Relaxed structures: BaNiO3

In BaNiO3, one Ni atom in 6 was replaced by Zn, Ga or As. All runs used one cell of 30 atoms, in which the atoms and the lattice relaxed.

Zn substituting for Ni in BaNiO3 (P63mc), 1 in 6, spin-polarized, relaxed in PBEsol:
{"group": "R3", "cell": {"a": 9.674, "c": 14.51}, "sites": [["Ba", "9b", 0.0007, 0.335, 0.1694], ["Ba", "9b", 0.0019, 0.6676, 0.664], ["Ni", "3a", 0, 0, 0.0817], ["Ni", "3a", 0, 0, 0.2463], ["Ni", "3a", 0, 0, 0.4109], ["Ni", "3a", 0, 0, 0.5769], ["Ni", "3a", 0, 0, 0.916], ["O", "9b", 0.0001, 0.148, 0.3282], ["O", "9b", 0.0003, 0.845, 0.8405], ["O", "9b", 0.0005, 0.1482, 0.0003], ["O", "9b", 0.148, 0.1476, 0.4922], ["O", "9b", 0.148, 0.1478, 0.1642], ["O", "9b", 0.1548, 0.0002, 0.6524], ["Zn", "3a", 0, 0, 0.7466]]}

Ga substituting for Ni in BaNiO3 (P63mc), 1 in 6, relaxed in PBEsol:
{"group": "R3", "cell": {"a": 9.685, "c": 14.488}, "sites": [["Ba", "9b", 0.0009, 0.3358, 0.168], ["Ba", "9b", 0.0024, 0.6682, 0.6597], ["Ga", "3a", 0, 0, 0.7471], ["Ni", "3a", 0, 0, 0.0824], ["Ni", "3a", 0, 0, 0.2471], ["Ni", "3a", 0, 0, 0.4117], ["Ni", "3a", 0, 0, 0.5775], ["Ni", "3a", 0, 0, 0.9166], ["O", "9b", 0.0001, 0.1475, 0.001], ["O", "9b", 0.0001, 0.8467, 0.8387], ["O", "9b", 0.0003, 0.1477, 0.329], ["O", "9b", 0.1475, 0.1474, 0.4931], ["O", "9b", 0.1477, 0.1475, 0.1651], ["O", "9b", 0.1534, 0.0001, 0.6554]]}

As substituting for Ni in BaNiO3 (P63mc), 1 in 6, spin-polarized, relaxed in PBEsol:
{"group": "R3", "cell": {"a": 9.708, "c": 14.51}, "sites": [["As", "3a", 0, 0, 0.7445], ["Ba", "9b", 0.0006, 0.6597, 0.6735], ["Ba", "9b", 0.0044, 0.3337, 0.1771], ["Ni", "3a", 0, 0, 0.0789], ["Ni", "3a", 0, 0, 0.2443], ["Ni", "3a", 0, 0, 0.41], ["Ni", "3a", 0, 0, 0.5755], ["Ni", "3a", 0, 0, 0.9133], ["O", "9b", 0.0001, 0.8515, 0.4921], ["O", "9b", 0.0002, 0.1482, 0.6639], ["O", "9b", 0.0005, 0.8517, 0.824], ["O", "9b", 0.0013, 0.1486, 0.3269], ["O", "9b", 0.1483, 0.1478, 0.1615], ["O", "9b", 0.1495, 0.0013, 0.9963]]}
